Relaxed structures: Pd5AlI2

Sheets with different numbers of (001) layers were taken from layered Pd5AlI2, stacked as in the bulk. Each sheet stands free in vacuum, and its atoms and in-plane lattice relaxed.

Pd5AlI2 (I4/mmm), relaxed in PBE+D3(BJ):
{"group": "I4/mmm", "cell": {"a": 4.009, "c": 19.413}, "sites": [["Al", "2b", 0, 0, 0.5], ["I", "4e", 0, 0, 0.188], ["Pd", "2a", 0, 0, 0], ["Pd", "8g", 0, 0.5, 0.0922]]}

A sheet of Pd5AlI2 (I4/mmm), 1 layer, relaxed in PBE+D3(BJ):
8
Lattice="4.0159 0 0 0 4.0159 0 0 0 20.2998" pbc="T T F"
I 0 0 6.492
Pd 2.008 0 8.377
Pd 0 2.008 8.377
Pd 0 0 10.15
Al 2.008 2.008 10.15
Pd 2.008 0 11.923
Pd 0 2.008 11.923
I 0 0 13.808

A sheet of Pd5AlI2 (I4/mmm), 2 layers, relaxed in PBE+D3(BJ):
16
Lattice="4.0141 0 0 0 4.0141 0 0 0 30.0103" pbc="T T F"
I 0 0 6.506
Pd 2.007 0 8.395
Pd 0 2.007 8.395
Pd 0 0 10.174
Al 2.007 2.007 10.166
Pd 2.007 0 11.954
Pd 0 2.007 11.954
I 0 0 13.807
I 2.007 2.007 16.203
Pd 2.007 0 18.056
Pd 0 2.007 18.056
Al 0 0 19.845
Pd 2.007 2.007 19.836
Pd 2.007 0 21.616
Pd 0 2.007 21.616
I 2.007 2.007 23.504
